Relaxed structures: MgV2O6

Biaxial strain was applied to MgV2O6 in the (001) plane. Positive strain is tensile. The atoms and the rest of the lattice relaxed, so that the only stress is the imposed one.

MgV2O6 (C2/m), -1.6% biaxial strain in the (001) plane, relaxed in r2SCAN (doubtful: this method may have relaxed the cell to another structure than the given one):
{"group": "C2/m", "cell": {"a": 9.599, "b": 3.389, "c": 7.112, "beta": 96.83}, "sites": [["Mg", "2a", 0, 0, 0], ["O", "4i", 0.1059, 0, 0.7695], ["O", "4i", 0.1204, 0.5, 0.1166], ["O", "4i", 0.2087, 0, 0.3936], ["V", "4i", 0.2416, 0.5, 0.3076]]}

MgV2O6 (C2/m), -1.6% biaxial strain in the (001) plane, relaxed in PBEsol (doubtful: this method may have relaxed the cell to another structure than the given one):
{"group": "C2/m", "cell": {"a": 9.733, "b": 3.407, "c": 7.077, "beta": 97.17}, "sites": [["Mg", "2a", 0, 0, 0], ["O", "4i", 0.1105, 0, 0.7751], ["O", "4i", 0.1164, 0.5, 0.1221], ["O", "4i", 0.2123, 0, 0.395], ["V", "4i", 0.2415, 0.5, 0.3091]]}

MgV2O6 (C2/m), -0.8% biaxial strain in the (001) plane, relaxed in r2SCAN (doubtful: this method may have relaxed the cell to another structure than the given one):
{"group": "C2/m", "cell": {"a": 9.677, "b": 3.416, "c": 7.063, "beta": 97.47}, "sites": [["Mg", "2a", 0, 0, 0], ["O", "4i", 0.106, 0, 0.7704], ["O", "4i", 0.12, 0.5, 0.1179], ["O", "4i", 0.2133, 0, 0.393], ["V", "4i", 0.2436, 0.5, 0.3083]]}

MgV2O6 (C2/m), -0.8% biaxial strain in the (001) plane, relaxed in PBEsol (doubtful: this method may have relaxed the cell to another structure than the given one):
{"group": "C2/m", "cell": {"a": 9.813, "b": 3.435, "c": 7.036, "beta": 97.64}, "sites": [["Mg", "2a", 0, 0, 0], ["O", "4i", 0.1119, 0, 0.7776], ["O", "4i", 0.1152, 0.5, 0.1242], ["O", "4i", 0.2166, 0, 0.3944], ["V", "4i", 0.2425, 0.5, 0.3095]]}

MgV2O6 (C2/m), +0.8% biaxial strain in the (001) plane, relaxed in r2SCAN (doubtful: this method may have relaxed the cell to another structure than the given one):
{"group": "C2/m", "cell": {"a": 9.834, "b": 3.471, "c": 6.973, "beta": 98.59}, "sites": [["Mg", "2a", 0, 0, 0], ["O", "4i", 0.1074, 0, 0.7737], ["O", "4i", 0.1185, 0.5, 0.1212], ["O", "4i", 0.2226, 0, 0.3922], ["V", "4i", 0.2466, 0.5, 0.3095]]}

MgV2O6 (C2/m), +0.8% biaxial strain in the (001) plane, relaxed in PBEsol (doubtful: this method may have relaxed the cell to another structure than the given one):
{"group": "C2/m", "cell": {"a": 9.972, "b": 3.49, "c": 6.955, "beta": 98.46}, "sites": [["Mg", "2a", 0, 0, 0], ["O", "4i", 0.1119, 0.5, 0.1299], ["O", "4i", 0.1161, 0, 0.7847], ["O", "4i", 0.2257, 0, 0.3937], ["V", "4i", 0.2439, 0.5, 0.3102]]}

MgV2O6 (C2/m), +1.6% biaxial strain in the (001) plane, relaxed in r2SCAN (doubtful: this method may have relaxed the cell to another structure than the given one):
{"group": "C2/m", "cell": {"a": 9.913, "b": 3.499, "c": 6.931, "beta": 99.03}, "sites": [["Mg", "2a", 0, 0, 0], ["O", "4i", 0.1089, 0, 0.7763], ["O", "4i", 0.1173, 0.5, 0.1237], ["O", "4i", 0.2271, 0, 0.392], ["V", "4i", 0.2475, 0.5, 0.31]]}

MgV2O6 (C2/m), +1.6% biaxial strain in the (001) plane, relaxed in PBEsol (doubtful: this method may have relaxed the cell to another structure than the given one):
{"group": "C2/m", "cell": {"a": 10.051, "b": 3.518, "c": 6.912, "beta": 98.82}, "sites": [["Mg", "2a", 0, 0, 0], ["O", "4i", 0.1099, 0.5, 0.1334], ["O", "4i", 0.1189, 0, 0.7893], ["O", "4i", 0.2303, 0, 0.3934], ["V", "4i", 0.2442, 0.5, 0.3104]]}

MgV2O6 (C2/m), +1.6% biaxial strain in the (001) plane, other dimensions held, relaxed in r2SCAN (doubtful: this method may have relaxed the cell to another structure than the given one):
{"group": "C2/m", "cell": {"a": 9.913, "b": 3.499, "c": 7.02, "beta": 98.14}, "sites": [["Mg", "2a", 0, 0, 0], ["O", "4i", 0.1128, 0.5, 0.1301], ["O", "4i", 0.115, 0, 0.7828], ["O", "4i", 0.2244, 0, 0.3936], ["V", "4i", 0.2436, 0.5, 0.3103]]}

MgV2O6 (C2/m), +1.6% biaxial strain in the (001) plane, other dimensions held, relaxed in PBEsol (doubtful: this method may have relaxed the cell to another structure than the given one):
{"group": "C2/m", "cell": {"a": 10.051, "b": 3.518, "c": 6.997, "beta": 98.24}, "sites": [["Mg", "2a", 0, 0, 0], ["O", "4i", 0.1065, 0.5, 0.1391], ["O", "4i", 0.1236, 0, 0.7946], ["O", "4i", 0.2293, 0, 0.3947], ["V", "4i", 0.2416, 0.5, 0.3107]]}
